Computed properties of Cr2P (Pnma)

This crystal was built from V2P (Pnma) by replacing V by Cr.

The geometry is from PBEsol (GPAW, 550 eV cutoff) under symmetry constraints. Values from the machine-learned potential PET-OMat-S follow a separate relaxation.

Computing times, on virtual CPUs of a shared Intel Xeon server
Method | k-points | One run
PBEsol (GPAW) | 5×10×4 | 3.1 min on 8 CPUs
PET-OMat-S | n/a | under 1 s on 1 CPU
PBEsol+DMFT (w2dynamics) | 10×6×6 | not given
One run is the wall time to compute the 12-atom cell from scratch, at fixed geometry with those k-points, plus any analysis of its bands, orbitals and charges, which differs between methods. DMFT's k-points and times are for primitive cells, which can have fewer atoms, and one run covers its bands and all the iterations of its loop.

The formation energy's elemental references include orthorhombic P. The density of states is a broadened average over interpolated bands, and can be 20% or more from the value at the Fermi level itself. Bulk Cr2P was computed with parallel spins. At its relaxed geometry under PBEsol, one antiparallel start ends about 15 meV per magnetic atom higher, and no other order was tried.

The crystal is orthorhombic, Pnma (No. 62), with a = 5.651 Å, b = 3.575 Å, c = 6.809 Å. Its sites are P 4c (0.240, 1/4, 0.139); Cr 4c (0.027, 1/4, 0.829), 4c (0.129, 1/4, 0.455).

Formation energy (eV/atom): PBEsol gives −0.441, PET-OMat-S gives −0.399
Spin moment per atom (μB): PBEsol gives 0.32
Volume per atom (Å³): PBEsol gives 11.46, PET-OMat-S gives 11.89
Density of states within 0.4 eV of E_F (states/eV per atom): PBEsol gives 1.04

It has no band gap in PBEsol, and the states at the Fermi level are mainly Cr d. Dynamical mean-field theory (PBEsol+DMFT in w2dynamics; U = 4.5 eV and J = 0.7 eV on Cr d; a static U of 2 eV on P p) describes the paramagnet at 600 K. Such results depend on U and J, and some true Mott insulators stay metals. The paramagnet is a metal whose quasiparticles are damped, so its mass enhancement is rough. It has a mass enhancement of 2.1 and unscreened d moments of up to 1.0 μB.

At 0 K, PET-OMat-S finds it unstable against strain.